Relaxed structures from a DFT study of As on O's site in Al2O3 (R-3c)

They can include metastable forms and reference structures, such as a clean host or a free molecule. Learned potentials proposed many of the starting structures, and made any amorphous part.

A periodic cell (Al32AsO47, charge -1), relaxed in r2SCAN:
80
Lattice="-4.7595 -8.2436 0 -9.5189 0 0 -4.7595 -2.7479 -8.6638" pbc="T T T"
Al -7.156 -4.109 -8.46
Al -14.259 -8.224 -8.438
Al -9.535 -8.199 -8.445
Al -11.917 -4.089 -8.384
O -8.622 -9.542 -7.711
O -13.614 -4.261 -7.664
O -11.07 -2.573 -7.704
O -13.35 -9.6 -7.594
O -11.183 -8.335 -7.604
O -15.907 -8.247 -7.618
O -13.548 -6.755 -7.576
O -8.8 -6.72 -7.595
O -6.235 -5.469 -7.611
O -8.79 -4.224 -7.596
O -6.448 -2.618 -7.618
O -10.994 -5.47 -7.547
Al -4.82 -2.672 -6.852
Al -11.906 -6.879 -6.729
Al -7.143 -6.763 -6.745
Al -9.505 -2.752 -6.745
Al -11.936 -9.609 -6.259
Al -16.472 -9.35 -6.336
Al -9.505 -5.517 -6.262
Al -14.26 -5.443 -6.239
O -14.87 -9.669 -5.463
O -7.862 -8.011 -5.455
O -10.35 -9.674 -5.431
O -12.628 -8.153 -5.407
O -15.189 -6.853 -5.42
O -10.429 -6.887 -5.412
O -12.622 -5.73 -5.376
O -7.869 -5.588 -5.423
O -10.115 -4.07 -5.366
O -5.593 -4.069 -5.395
As -12.675 -2.745 -5.423
O -8.052 -2.748 -5.417
Al -9.5 -8.293 -4.592
Al -14.262 -8.22 -4.567
Al -7.179 -4.129 -4.571
Al -11.722 -4.384 -4.486
Al -11.899 -6.973 -4.086
Al -7.146 -6.858 -4.102
Al -9.506 -2.745 -4.087
Al -4.826 -2.819 -3.992
O -6.234 -8.268 -3.285
O -8.786 -6.981 -3.254
O -10.994 -8.27 -3.22
O -13.556 -7.017 -3.236
O -11.149 -5.489 -3.211
O -6.424 -5.401 -3.226
O -8.592 -4.138 -3.236
O -6.449 -2.875 -3.214
O -8.791 -1.27 -3.236
O -4.095 -1.233 -3.17
O -3.858 -4.196 -3.126
O -11.073 -2.92 -3.129
Al -9.501 -5.515 -2.394
Al -4.773 -5.539 -2.388
Al -7.156 -1.388 -2.371
Al -2.399 -1.405 -2.447
Al -14.3 -8.265 -1.933
Al -9.534 -8.243 -1.914
Al -11.92 -4.116 -1.887
Al -7.148 -4.125 -1.918
O -12.647 -8.365 -1.091
O -7.879 -8.343 -1.085
O -5.516 -6.765 -1.116
O -10.245 -6.744 -1.094
O -12.818 -5.495 -1.084
O -8.063 -5.496 -1.084
O -10.244 -4.247 -1.073
O -5.514 -4.227 -1.054
O -7.879 -2.651 -1.083
O -3.131 -2.627 -1.075
O -10.467 -1.365 -1.096
O -5.706 -1.382 -1.073
Al -11.919 -6.873 -0.277
Al -9.533 -2.746 -0.253
Al -7.148 -6.865 -0.25
Al -4.783 -2.725 -0.234

A periodic cell (Al32AsO47, charge +1), relaxed in r2SCAN:
80
Lattice="-4.7595 -8.2436 0 -9.5189 0 0 -4.7595 -2.7479 -8.6638" pbc="T T T"
Al -9.602 -8.202 -8.478
Al -7.182 -4.12 -8.475
Al -14.296 -8.247 -8.416
Al -11.945 -4.194 -8.449
O -8.784 -9.608 -7.83
O -13.398 -9.632 -7.583
O -11.222 -8.356 -7.6
O -15.964 -8.299 -7.559
O -13.574 -6.775 -7.558
O -8.84 -6.731 -7.614
O -11.004 -5.51 -7.565
O -6.243 -5.468 -7.604
O -13.608 -4.274 -7.633
O -8.81 -4.241 -7.604
O -6.5 -2.634 -7.639
O -11.238 -2.783 -7.469
Al -4.873 -2.68 -6.912
Al -7.23 -6.715 -6.801
Al -11.913 -6.886 -6.726
Al -9.464 -2.793 -6.698
Al -11.927 -9.614 -6.266
Al -14.266 -5.502 -6.26
Al -9.534 -5.513 -6.257
Al -16.164 -8.929 -5.902
As -12.393 -2.646 -5.847
O -10.275 -9.751 -5.439
O -14.705 -9.68 -5.367
O -12.568 -8.141 -5.38
O -7.953 -7.919 -5.402
O -15.212 -6.976 -5.435
O -10.433 -6.877 -5.4
O -12.625 -5.673 -5.383
O -7.855 -5.561 -5.442
O -5.491 -4.035 -5.411
O -8.001 -2.77 -5.412
O -10.116 -4.061 -5.346
Al -9.536 -8.283 -4.581
Al -7.146 -4.134 -4.582
Al -14.135 -8.209 -4.457
Al -11.756 -4.299 -4.456
Al -11.851 -6.92 -4.076
Al -7.179 -6.833 -4.054
Al -4.882 -2.817 -4.072
Al -9.454 -2.755 -4.041
O -3.982 -1.357 -3.402
O -6.233 -8.282 -3.323
O -6.405 -5.38 -3.274
O -3.826 -4.128 -3.277
O -10.947 -8.283 -3.23
O -13.515 -6.99 -3.223
O -8.811 -6.995 -3.195
O -11.152 -5.453 -3.197
O -8.584 -4.149 -3.219
O -11.101 -2.905 -3.192
O -6.45 -2.872 -3.226
O -8.764 -1.26 -3.185
Al -9.519 -5.503 -2.365
Al -4.758 -5.501 -2.422
Al -7.135 -1.383 -2.375
Al -2.388 -1.401 -2.446
Al -14.281 -8.249 -1.872
Al -9.567 -8.207 -1.883
Al -11.911 -4.115 -1.886
Al -7.163 -4.137 -1.923
O -5.577 -6.751 -1.181
O -12.62 -8.379 -1.063
O -7.907 -8.376 -1.131
O -12.849 -5.465 -1.108
O -8.095 -5.506 -1.079
O -10.266 -4.251 -1.058
O -5.517 -4.223 -1.102
O -7.886 -2.665 -1.076
O -3.137 -2.634 -1.099
O -10.47 -1.369 -1.092
O -5.688 -1.382 -1.087
O -10.312 -6.779 -0.995
Al -7.182 -6.882 -0.273
Al -9.55 -2.759 -0.25
Al -12.014 -6.85 -0.173
Al -4.785 -2.742 -0.248

A periodic cell (Al32AsO47, charge +3), relaxed in r2SCAN:
80
Lattice="-4.7595 -8.2436 0 -9.5189 0 0 -4.7595 -2.7479 -8.6638" pbc="T T T"
Al -14.28 -8.234 -8.452
Al -7.132 -4.108 -8.454
Al -9.537 -8.23 -8.435
Al -11.909 -4.112 -8.381
O -8.766 -4.222 -7.671
O -13.376 -9.59 -7.58
O -15.933 -8.314 -7.644
O -11.168 -8.345 -7.564
O -8.74 -6.76 -7.64
O -13.583 -6.747 -7.624
O -6.192 -5.448 -7.588
O -6.47 -2.609 -7.6
O -8.597 -9.617 -7.549
O -10.979 -5.48 -7.525
O -13.514 -4.171 -7.466
O -11.197 -2.628 -7.515
Al -11.962 -6.914 -6.803
Al -7.073 -6.838 -6.771
Al -9.478 -2.752 -6.784
Al -4.886 -2.709 -6.828
Al -16.601 -9.454 -6.392
Al -9.308 -5.514 -6.447
Al -11.916 -9.603 -6.261
Al -14.285 -5.48 -6.254
O -7.785 -5.61 -5.468
O -9.923 -4.07 -5.487
O -15.057 -9.779 -5.414
O -10.218 -9.688 -5.418
O -12.649 -8.199 -5.38
O -7.874 -8.111 -5.444
O -15.196 -6.884 -5.44
O -10.428 -6.731 -5.405
O -12.698 -5.83 -5.427
O -5.425 -3.919 -5.39
O -8.009 -2.715 -5.41
Al -11.207 -5.066 -4.962
Al -14.348 -8.263 -4.569
Al -9.499 -8.17 -4.572
Al -7.157 -4.131 -4.58
As -12.331 -3.178 -4.635
Al -7.14 -6.845 -4.104
Al -9.428 -2.726 -4.104
Al -12.059 -7.076 -3.988
Al -5.039 -2.575 -3.977
O -6.26 -8.221 -3.256
O -8.804 -6.956 -3.273
O -6.424 -5.344 -3.274
O -11.187 -2.737 -3.263
O -10.997 -8.281 -3.235
O -13.64 -6.976 -3.215
O -11.197 -5.477 -3.234
O -8.635 -4.129 -3.247
O -3.921 -3.921 -3.248
O -6.556 -2.829 -3.197
O -8.832 -1.235 -3.231
O -4.078 -1.209 -3.226
Al -9.516 -5.508 -2.388
Al -4.825 -5.484 -2.397
Al -2.424 -1.271 -2.353
Al -7.218 -1.353 -2.328
Al -14.327 -8.216 -1.906
Al -9.555 -8.224 -1.907
Al -11.914 -4.117 -1.936
Al -7.193 -4.099 -1.905
O -12.665 -8.334 -1.066
O -7.896 -8.321 -1.089
O -10.267 -6.754 -1.08
O -5.52 -6.733 -1.061
O -12.859 -5.478 -1.133
O -8.081 -5.483 -1.086
O -10.275 -4.219 -1.133
O -5.512 -4.207 -1.1
O -3.102 -2.615 -1.122
O -5.721 -1.352 -1.068
O -10.456 -1.345 -1.068
O -7.903 -2.611 -1.035
Al -11.924 -6.851 -0.303
Al -9.55 -2.753 -0.255
Al -4.76 -2.719 -0.327
Al -7.172 -6.849 -0.249

A periodic cell (Al32AsO47, atomic moments summing to 0.6 μB), relaxed in r2SCAN:
80
Lattice="-4.7595 -8.2436 0 -9.5189 0 0 -4.7595 -2.7479 -8.6638" pbc="T T T"
Al -7.161 -4.11 -8.454
Al -14.256 -8.213 -8.441
Al -9.538 -8.206 -8.44
Al -11.908 -4.096 -8.407
O -8.616 -9.554 -7.681
O -11.102 -2.581 -7.67
O -13.362 -9.597 -7.594
O -11.188 -8.336 -7.598
O -15.908 -8.227 -7.644
O -13.548 -6.733 -7.574
O -8.8 -6.723 -7.595
O -10.991 -5.467 -7.552
O -6.221 -5.452 -7.595
O -13.574 -4.201 -7.577
O -8.793 -4.225 -7.594
O -6.474 -2.615 -7.62
Al -4.878 -2.638 -6.827
Al -11.904 -6.869 -6.73
Al -7.146 -6.758 -6.748
Al -9.502 -2.754 -6.746
Al -16.454 -9.329 -6.386
Al -11.956 -9.597 -6.26
Al -9.51 -5.517 -6.267
Al -14.269 -5.455 -6.228
O -14.887 -9.67 -5.463
O -7.861 -8.044 -5.456
O -10.344 -9.692 -5.44
O -12.635 -8.14 -5.404
O -15.196 -6.854 -5.417
O -10.435 -6.885 -5.413
O -12.62 -5.697 -5.373
O -7.874 -5.599 -5.423
O -10.129 -4.071 -5.365
O -5.587 -4.05 -5.389
As -12.625 -2.751 -5.416
O -8.059 -2.748 -5.415
Al -9.51 -8.284 -4.6
Al -14.27 -8.221 -4.561
Al -7.197 -4.141 -4.568
Al -11.698 -4.407 -4.444
Al -11.904 -6.98 -4.081
Al -7.146 -6.871 -4.098
Al -9.501 -2.742 -4.084
Al -4.883 -2.86 -4
O -6.232 -8.272 -3.277
O -8.788 -7.004 -3.254
O -4.056 -1.295 -3.253
O -10.98 -8.286 -3.233
O -13.557 -7.013 -3.236
O -11.15 -5.508 -3.186
O -6.43 -5.402 -3.23
O -8.603 -4.142 -3.233
O -11.098 -2.914 -3.158
O -6.476 -2.878 -3.207
O -8.794 -1.268 -3.235
O -3.857 -4.186 -3.147
Al -9.498 -5.526 -2.387
Al -4.779 -5.534 -2.388
Al -7.162 -1.384 -2.375
Al -2.389 -1.399 -2.421
Al -14.299 -8.258 -1.928
Al -9.532 -8.252 -1.932
Al -11.921 -4.117 -1.871
Al -7.156 -4.124 -1.909
O -12.643 -8.365 -1.091
O -7.883 -8.356 -1.103
O -10.244 -6.757 -1.087
O -5.517 -6.765 -1.106
O -12.829 -5.495 -1.082
O -8.068 -5.496 -1.083
O -10.243 -4.236 -1.076
O -5.516 -4.228 -1.058
O -7.884 -2.636 -1.062
O -3.125 -2.628 -1.073
O -10.454 -1.362 -1.079
O -5.694 -1.382 -1.086
Al -11.922 -6.873 -0.294
Al -7.156 -6.867 -0.256
Al -9.534 -2.738 -0.234
Al -4.781 -2.731 -0.239

A periodic cell (Al32AsO47, charge +2, atomic moments summing to 0.7 μB), relaxed in r2SCAN:
80
Lattice="-4.7595 -8.2436 0 -9.5189 0 0 -4.7595 -2.7479 -8.6638" pbc="T T T"
Al -9.591 -8.24 -8.454
Al -11.942 -4.206 -8.461
Al -7.2 -4.13 -8.489
Al -14.293 -8.241 -8.427
O -8.757 -9.687 -7.753
O -13.397 -9.622 -7.584
O -11.209 -8.371 -7.584
O -15.966 -8.281 -7.575
O -13.572 -6.774 -7.56
O -8.863 -6.743 -7.618
O -11.012 -5.512 -7.568
O -6.239 -5.462 -7.6
O -13.596 -4.266 -7.612
O -8.82 -4.248 -7.603
O -6.532 -2.648 -7.641
O -11.221 -2.775 -7.493
Al -4.945 -2.774 -6.906
Al -7.267 -6.689 -6.827
Al -11.908 -6.89 -6.728
Al -9.439 -2.782 -6.713
Al -11.915 -9.611 -6.264
Al -14.265 -5.53 -6.264
Al -9.559 -5.498 -6.261
Al -16.061 -8.781 -5.87
As -12.306 -2.522 -5.947
O -10.219 -9.787 -5.447
O -14.687 -9.681 -5.357
O -12.555 -8.14 -5.372
O -7.957 -7.905 -5.405
O -15.208 -7.01 -5.44
O -10.437 -6.867 -5.396
O -12.633 -5.655 -5.385
O -7.866 -5.545 -5.449
O -10.197 -4.021 -5.372
O -5.457 -4.023 -5.425
O -7.999 -2.774 -5.417
Al -9.532 -8.274 -4.581
Al -7.14 -4.13 -4.582
Al -14.099 -8.22 -4.421
Al -11.808 -4.303 -4.443
Al -11.841 -6.916 -4.068
Al -7.196 -6.826 -4.043
Al -9.46 -2.755 -4.042
Al -4.882 -2.804 -4.035
O -3.984 -1.345 -3.391
O -6.23 -8.277 -3.326
O -6.402 -5.383 -3.282
O -3.831 -4.128 -3.281
O -11.147 -2.89 -3.255
O -10.947 -8.29 -3.237
O -13.507 -6.987 -3.21
O -8.819 -6.993 -3.197
O -11.164 -5.444 -3.191
O -8.595 -4.151 -3.233
O -6.458 -2.877 -3.229
O -8.765 -1.268 -3.173
Al -9.523 -5.503 -2.371
Al -4.768 -5.507 -2.407
Al -7.133 -1.384 -2.373
Al -2.39 -1.393 -2.447
Al -14.277 -8.258 -1.855
Al -9.565 -8.214 -1.889
Al -11.919 -4.129 -1.875
Al -7.167 -4.141 -1.921
O -12.616 -8.382 -1.055
O -7.907 -8.379 -1.133
O -5.559 -6.765 -1.144
O -12.857 -5.485 -1.078
O -8.095 -5.505 -1.082
O -10.268 -4.243 -1.072
O -5.519 -4.241 -1.104
O -7.891 -2.668 -1.075
O -3.141 -2.646 -1.101
O -10.475 -1.38 -1.097
O -5.689 -1.39 -1.089
O -10.307 -6.777 -1.003
Al -7.191 -6.883 -0.272
Al -9.552 -2.761 -0.255
Al -4.796 -2.761 -0.255
Al -11.987 -6.861 -0.175

A periodic cell (Al32AsO47, charge +5), relaxed in r2SCAN:
80
Lattice="-4.7595 -8.2436 0 -9.5189 0 0 -4.7595 -2.7479 -8.6638" pbc="T T T"
Al -14.256 -8.207 -8.459
Al -9.558 -8.232 -8.449
Al -11.899 -4.13 -8.422
Al -7.192 -4.117 -8.27
O -15.956 -8.22 -7.732
O -8.627 -9.651 -7.637
O -13.411 -9.593 -7.564
O -11.177 -8.372 -7.585
O -8.803 -6.779 -7.582
O -13.566 -6.733 -7.589
O -10.989 -5.491 -7.583
O -6.187 -5.432 -7.556
O -11.172 -2.602 -7.617
O -6.5 -2.612 -7.567
O -8.832 -4.251 -7.545
O -13.506 -4.17 -7.508
Al -4.89 -2.742 -6.868
Al -11.911 -6.876 -6.778
Al -7.135 -6.765 -6.81
Al -9.527 -2.76 -6.775
Al -16.615 -9.451 -6.718
Al -11.927 -9.612 -6.271
Al -14.27 -5.497 -6.258
Al -9.558 -5.499 -6.28
O -15.091 -9.633 -5.462
O -10.146 -9.794 -5.407
O -12.608 -8.151 -5.415
O -7.904 -8.239 -5.448
O -15.248 -6.886 -5.421
O -10.477 -6.844 -5.423
O -12.656 -5.658 -5.407
O -7.896 -5.635 -5.441
O -10.313 -3.96 -5.383
O -5.439 -3.978 -5.414
O -8.093 -2.749 -5.417
Al -14.224 -8.192 -4.618
Al -9.625 -8.192 -4.622
Al -7.165 -4.159 -4.592
Al -11.828 -4.395 -4.503
As -11.995 -1.606 -4.459
Al -11.921 -6.95 -4.086
Al -7.181 -6.806 -4.124
Al -9.389 -2.798 -4.061
Al -4.949 -2.837 -4.018
O -6.453 -8.458 -3.407
O -10.952 -8.306 -3.268
O -8.8 -7.052 -3.284
O -13.618 -7.027 -3.262
O -6.414 -5.391 -3.284
O -8.602 -4.182 -3.266
O -3.785 -4.084 -3.329
O -11.134 -2.74 -3.252
O -3.921 -1.406 -3.282
O -8.84 -1.248 -3.266
O -11.186 -5.44 -3.206
O -6.506 -2.883 -3.239
Al -9.506 -5.522 -2.414
Al -4.802 -5.516 -2.427
Al -7.161 -1.398 -2.393
Al -2.377 -1.365 -2.04
Al -14.213 -8.258 -1.876
Al -9.554 -8.213 -1.889
Al -7.169 -4.129 -1.9
Al -11.927 -4.162 -1.846
O -12.594 -8.376 -1.121
O -5.542 -6.807 -1.138
O -10.25 -6.736 -1.122
O -12.884 -5.521 -1.144
O -8.079 -5.505 -1.096
O -10.251 -4.192 -1.138
O -5.494 -4.245 -1.118
O -7.885 -2.624 -1.077
O -5.661 -1.388 -1.116
O -7.926 -8.361 -1.032
O -3.098 -2.67 -1.017
O -10.422 -1.321 -1.02
Al -11.906 -6.869 -0.465
Al -7.171 -6.853 -0.245
Al -4.797 -2.767 -0.237
Al -9.516 -2.748 -0.24

A periodic cell (Al32AsO47, charge +4, atomic moments summing to 0.7 μB), relaxed in r2SCAN:
80
Lattice="-4.7595 -8.2436 0 -9.5189 0 0 -4.7595 -2.7479 -8.6638" pbc="T T T"
Al -14.271 -8.22 -8.441
Al -9.534 -8.234 -8.426
Al -11.903 -4.111 -8.376
Al -7.136 -4.108 -8.445
O -15.925 -8.296 -7.654
O -8.733 -6.758 -7.652
O -8.774 -4.212 -7.665
O -13.374 -9.578 -7.574
O -11.163 -8.342 -7.559
O -13.577 -6.732 -7.602
O -6.193 -5.438 -7.58
O -6.483 -2.606 -7.604
O -8.588 -9.621 -7.541
O -10.968 -5.483 -7.534
O -13.513 -4.165 -7.47
O -11.19 -2.617 -7.525
Al -4.896 -2.71 -6.858
Al -11.953 -6.903 -6.808
Al -7.074 -6.829 -6.771
Al -9.481 -2.734 -6.796
Al -9.314 -5.509 -6.481
Al -16.569 -9.436 -6.421
Al -11.921 -9.592 -6.265
Al -14.284 -5.464 -6.251
O -7.817 -5.608 -5.467
O -10.014 -4.03 -5.486
O -15.059 -9.764 -5.41
O -10.209 -9.699 -5.427
O -12.643 -8.159 -5.377
O -7.859 -8.125 -5.449
O -15.198 -6.863 -5.433
O -10.403 -6.748 -5.413
O -12.671 -5.737 -5.407
O -5.425 -3.905 -5.382
O -8.023 -2.72 -5.416
Al -11.121 -5.168 -4.907
Al -14.357 -8.248 -4.569
Al -9.481 -8.188 -4.585
Al -7.174 -4.146 -4.579
As -12.324 -3.166 -4.543
Al -7.139 -6.852 -4.1
Al -9.406 -2.709 -4.103
Al -5.099 -2.589 -3.988
Al -12.064 -7.114 -3.941
O -6.258 -8.23 -3.254
O -8.802 -6.984 -3.269
O -6.43 -5.348 -3.275
O -8.653 -4.144 -3.26
O -3.896 -3.926 -3.266
O -11.158 -2.772 -3.252
O -4.029 -1.276 -3.291
O -10.971 -8.312 -3.236
O -13.647 -6.974 -3.211
O -11.197 -5.497 -3.2
O -6.587 -2.841 -3.192
O -8.822 -1.224 -3.233
Al -9.498 -5.522 -2.367
Al -4.84 -5.501 -2.381
Al -7.219 -1.363 -2.313
Al -2.409 -1.271 -2.335
Al -14.325 -8.218 -1.9
Al -9.555 -8.222 -1.902
Al -11.904 -4.135 -1.874
Al -7.197 -4.104 -1.898
O -12.658 -8.337 -1.07
O -7.904 -8.331 -1.094
O -10.261 -6.755 -1.077
O -5.521 -6.739 -1.055
O -12.863 -5.489 -1.128
O -8.077 -5.484 -1.081
O -10.261 -4.219 -1.117
O -5.509 -4.213 -1.114
O -3.099 -2.618 -1.124
O -5.71 -1.361 -1.082
O -10.456 -1.349 -1.069
O -7.901 -2.614 -1.029
Al -11.917 -6.858 -0.305
Al -4.761 -2.729 -0.341
Al -7.173 -6.851 -0.249
Al -9.545 -2.745 -0.244

A periodic cell (Al32AsO47, charge +5), relaxed in r2SCAN:
80
Lattice="-4.7595 -8.2436 0 -9.5189 0 0 -4.7595 -2.7479 -8.6638" pbc="T T T"
Al -9.585 -8.24 -8.428
Al -11.943 -4.157 -8.42
Al -7.217 -4.167 -8.449
O -13.526 -9.548 -7.565
O -11.24 -8.395 -7.551
O -15.817 -8.268 -7.641
O -13.598 -6.895 -7.558
O -8.857 -6.79 -7.588
O -11.007 -5.495 -7.584
O -6.22 -5.504 -7.557
O -8.826 -4.288 -7.585
O -6.57 -2.642 -7.596
O -8.614 -9.671 -7.538
O -13.571 -4.226 -7.516
O -11.211 -2.603 -7.523
Al -4.974 -2.792 -6.855
Al -7.232 -6.856 -6.818
Al -11.867 -6.848 -6.773
Al -9.522 -2.856 -6.768
Al -14.349 -8.25 -6.52
Al -9.555 -5.536 -6.273
Al -11.891 -9.657 -6.231
Al -14.299 -5.439 -6.225
As -16.896 -9.907 -6.019
O -15.05 -9.611 -5.454
O -7.872 -8.21 -5.492
O -10.205 -9.808 -5.435
O -12.819 -8.218 -5.423
O -15.131 -6.976 -5.431
O -10.51 -6.923 -5.425
O -7.871 -5.687 -5.436
O -12.656 -5.64 -5.42
O -10.302 -4.004 -5.428
O -5.467 -3.967 -5.403
O -8.126 -2.752 -5.43
Al -9.58 -8.283 -4.574
Al -7.187 -4.162 -4.587
Al -11.847 -4.274 -4.474
Al -14.317 -8.248 -4.191
Al -11.934 -6.917 -4.067
Al -7.173 -6.878 -4.061
Al -9.52 -2.802 -4.048
Al -4.931 -2.778 -3.953
O -11.041 -8.316 -3.29
O -8.835 -7.057 -3.325
O -11.209 -5.44 -3.25
O -6.408 -5.407 -3.294
O -8.621 -4.185 -3.307
O -3.852 -4.118 -3.31
O -11.222 -2.856 -3.333
O -4.057 -1.322 -3.304
O -6.286 -8.236 -3.185
O -13.548 -7 -3.16
O -6.531 -2.882 -3.228
O -8.866 -1.315 -3.167
Al -9.536 -5.558 -2.587
Al -4.793 -5.5 -2.392
Al -7.199 -1.394 -2.361
Al -2.436 -1.403 -2.397
Al -9.57 -8.293 -1.941
Al -11.947 -4.139 -1.901
Al -7.184 -4.136 -1.93
Al -14.319 -8.258 -1.732
O -10.319 -6.791 -1.171
O -8.082 -5.558 -1.178
O -10.262 -4.208 -1.184
O -7.946 -8.376 -1.081
O -12.849 -5.502 -1.051
O -5.533 -4.257 -1.102
O -3.15 -2.663 -1.097
O -5.735 -1.387 -1.077
O -12.659 -8.386 -1.019
O -5.515 -6.766 -1.018
O -7.928 -2.679 -1.034
O -10.509 -1.386 -1.038
Al -7.185 -6.895 -0.28
Al -9.588 -2.756 -0.261
Al -4.813 -2.771 -0.268
Al -11.926 -6.88 -0.249
Al -9.558 -5.506 -0.154

A periodic cell (Al32AsO47, charge +4, atomic moments summing to 0.7 μB), relaxed in r2SCAN:
80
Lattice="-4.7595 -8.2436 0 -9.5189 0 0 -4.7595 -2.7479 -8.6638" pbc="T T T"
Al -9.529 -5.497 -8.652
Al -11.89 -4.145 -8.452
Al -7.187 -4.122 -8.47
Al -14.262 -8.231 -8.432
Al -9.498 -8.221 -8.439
O -6.501 -2.617 -7.669
O -13.373 -9.607 -7.596
O -8.551 -9.606 -7.634
O -15.922 -8.304 -7.638
O -11.155 -8.34 -7.628
O -13.535 -6.743 -7.604
O -10.986 -5.475 -7.553
O -6.231 -5.478 -7.648
O -13.531 -4.247 -7.643
O -8.783 -4.234 -7.555
O -11.19 -2.647 -7.577
O -8.799 -6.766 -7.547
Al -4.825 -2.74 -7.342
Al -11.889 -6.875 -6.753
Al -7.123 -6.823 -6.756
Al -9.516 -2.743 -6.745
Al -16.557 -9.477 -6.4
Al -11.948 -9.606 -6.308
Al -14.252 -5.541 -6.321
Al -9.502 -5.494 -6.153
O -5.516 -4.013 -5.57
O -10.203 -9.663 -5.539
O -15.199 -6.861 -5.453
O -15.033 -9.737 -5.442
O -7.868 -8.175 -5.423
O -12.618 -8.124 -5.439
O -10.455 -6.858 -5.403
O -12.64 -5.555 -5.405
O -7.84 -5.605 -5.409
O -10.25 -4.005 -5.4
O -8.043 -2.734 -5.42
As -4.406 -2.754 -4.92
Al -14.283 -8.239 -4.619
Al -9.509 -8.185 -4.569
Al -7.13 -4.096 -4.559
Al -11.755 -4.291 -4.454
Al -11.896 -6.933 -4.095
Al -7.116 -6.847 -4.107
Al -9.512 -2.742 -4.112
O -10.949 -8.282 -3.259
O -6.196 -8.216 -3.281
O -13.529 -7.015 -3.269
O -8.771 -6.984 -3.267
O -6.386 -5.361 -3.257
O -8.597 -4.117 -3.265
O -11.211 -2.879 -3.293
O -8.819 -1.264 -3.281
O -11.153 -5.453 -3.211
O -3.821 -4.184 -3.163
O -6.411 -2.846 -3.205
O -3.99 -1.273 -3.212
Al -7.21 -1.354 -2.453
Al -2.297 -1.325 -2.451
Al -4.76 -5.602 -2.431
Al -9.489 -5.504 -2.418
Al -4.772 -2.764 -2.408
Al -14.269 -8.252 -1.983
Al -9.498 -8.18 -1.93
Al -11.859 -4.187 -1.875
Al -7.202 -4.129 -1.933
O -5.455 -4.108 -1.155
O -3.237 -2.679 -1.159
O -5.578 -1.468 -1.162
O -12.607 -8.374 -1.104
O -7.864 -8.371 -1.117
O -10.233 -6.762 -1.087
O -5.476 -6.761 -1.085
O -12.836 -5.509 -1.08
O -8.063 -5.495 -1.107
O -10.23 -4.237 -1.108
O -7.862 -2.624 -1.1
O -10.455 -1.375 -1.11
Al -11.872 -6.87 -0.312
Al -7.169 -6.854 -0.292
Al -9.519 -2.768 -0.292

A periodic cell (Al32AsO47, charge +3), relaxed in r2SCAN:
80
Lattice="-4.7595 -8.2436 0 -9.5189 0 0 -4.7595 -2.7479 -8.6638" pbc="T T T"
Al -14.247 -8.245 -8.422
Al -9.515 -8.136 -8.416
Al -11.821 -4.185 -8.402
Al -7.208 -4.147 -8.394
Al -4.75 -2.736 -8.271
O -8.516 -9.475 -7.721
O -13.49 -4.34 -7.691
O -6.473 -2.643 -7.654
O -13.37 -9.623 -7.569
O -11.14 -8.382 -7.572
O -15.891 -8.279 -7.619
O -13.531 -6.789 -7.573
O -8.769 -6.717 -7.571
O -10.957 -5.533 -7.56
O -6.199 -5.469 -7.581
O -8.822 -4.231 -7.56
O -11.22 -2.626 -7.541
Al -11.882 -6.901 -6.729
Al -7.135 -6.811 -6.743
Al -9.521 -2.754 -6.727
Al -16.535 -9.452 -6.394
Al -11.887 -9.65 -6.274
Al -14.269 -5.555 -6.285
Al -9.53 -5.5 -6.222
As -4.418 -2.753 -5.917
O -15.02 -9.736 -5.433
O -7.884 -8.178 -5.426
O -12.606 -8.143 -5.419
O -15.216 -6.885 -5.428
O -10.441 -6.882 -5.386
O -12.632 -5.58 -5.413
O -7.864 -5.621 -5.398
O -10.285 -4.003 -5.395
O -8.054 -2.766 -5.414
O -5.459 -4.128 -5.273
O -10.301 -9.72 -5.23
Al -14.268 -8.249 -4.662
Al -9.502 -8.205 -4.514
Al -11.845 -4.222 -4.458
Al -7.182 -4.139 -4.535
Al -11.889 -6.904 -4.082
Al -7.131 -6.872 -4.083
Al -9.523 -2.759 -4.09
Al -4.803 -2.755 -3.597
O -6.222 -8.262 -3.269
O -13.558 -6.982 -3.275
O -8.791 -1.265 -3.273
O -11.002 -8.25 -3.177
O -8.784 -6.992 -3.24
O -11.164 -5.416 -3.221
O -6.404 -5.416 -3.194
O -8.61 -4.138 -3.249
O -3.8 -4.137 -3.184
O -6.475 -2.889 -3.178
O -11.191 -2.84 -3.248
O -4.025 -1.241 -3.178
Al -9.509 -5.508 -2.411
Al -4.737 -5.52 -2.396
Al -7.181 -1.392 -2.379
Al -2.38 -1.344 -2.379
Al -14.287 -8.248 -2.131
Al -9.529 -8.228 -1.885
Al -7.155 -4.152 -1.895
Al -11.871 -4.114 -1.88
O -7.876 -8.366 -1.083
O -10.239 -6.755 -1.069
O -12.823 -5.471 -1.123
O -8.061 -5.507 -1.072
O -10.23 -4.234 -1.096
O -5.476 -4.242 -1.079
O -7.854 -2.649 -1.096
O -3.092 -2.621 -1.067
O -5.698 -1.373 -1.06
O -12.752 -8.329 -0.999
O -5.448 -6.886 -0.995
O -10.353 -1.286 -1.003
Al -11.871 -6.796 -0.312
Al -9.482 -2.815 -0.256
Al -7.201 -6.875 -0.238
Al -4.753 -2.742 -0.199
